Relaxed structures: AlPO4

The crystal structure of AlPO4 was changed from I-4 to C2221 or P21. The composition was held, and the atoms and the lattice relaxed within each structure's symmetry.

AlPO4 (C2221), relaxed in PBE (VASP):
{"group": "C222_1", "cell": {"a": 7.257, "b": 7.271, "c": 7.186}, "sites": [["Al", "4a", 0.2064, 0, 0.5], ["O", "8c", 0.0643, 0.175, 0.5859], ["O", "8c", 0.1596, 0.4174, 0.8157], ["P", "4b", 0, 0.2946, 0.75]]}
